Crystal record: Cu2HgSiTe3S (Pc)

Cu2HgSiTe3S was built from Cu2CdSiS4 (Pmn21) by replacing 75% of the S by Te in an ordered pattern, then replacing Cd by Hg.

Method
HSE06: hybrid DFT (VASP), gave the structure
r2SCAN: meta-GGA DFT (VASP), relaxed for itself

Computing times, on virtual CPUs of a shared AMD EPYC server
Method | k-points | One run
HSE06 (VASP) | 2×2×2 | 7.7 min on 16 CPUs
r2SCAN (VASP) | 3×4×4 | 4.5 min on 16 CPUs
One run is the wall time to compute the 16-atom cell from scratch, at fixed geometry with those k-points, plus any analysis of its bands, orbitals and charges, which differs between methods. Semilocal runs correct the energies, forces and stresses of HSE06 (VASP) for a coarse k-mesh, and a single run's time leaves them out.

Spin-orbit coupling is left out of the properties listed below, though the crystal holds Hg and Te. The formation energy's elemental references include the S8 molecule. The HSE06 k-mesh is coarse, which can put its gap about 0.1 eV off.

Structure
The crystal is monoclinic (Pc). Its primitive cell in POSCAR format:
Cu2HgSiTe3S
1.0
8.4526 0 -0.0582
0 7.143 0
-0.0477 0 6.9053
Si Te S Cu Hg
2 6 2 4 2
Direct
0.0182 0.3134 0.0218
0.5182 0.6866 0.5218
0.9939 0.6584 0.1001
0.4939 0.3416 0.6001
0.9894 0.2835 0.6563
0.4894 0.7165 0.1563
0.2761 0.8605 0.6436
0.7761 0.1395 0.1436
0.2257 0.1796 0.1305
0.7257 0.8204 0.6305
0.2346 0.8729 0.0207
0.2368 0.1821 0.4638
0.7368 0.8179 0.9638
0.7346 0.1271 0.5207
0.0252 0.6386 0.5018
0.5252 0.3614 0.0018

Properties
Property | Method and value
Band gap (eV) | HSE06 gives 1.12, r2SCAN gives 0.50
Formation energy (eV/atom) | HSE06 gives −0.284, r2SCAN gives −0.217
Volume per atom (Å³) | HSE06 gives 26.06, r2SCAN gives 25.80

In HSE06 the valence edge is mainly Te p and Cu d. PBEsol in the program VASP disagrees on the band gap, giving 0.17 eV. Local-orbital PBEsol+D3(BJ) in the program GPAW disagrees on the band gap, giving 0.20 eV.

Stability
At 0 K, the machine-learned potential PET-MAD-S 1.6+D3(BJ) finds no imaginary vibration in a supercell of 32 atoms.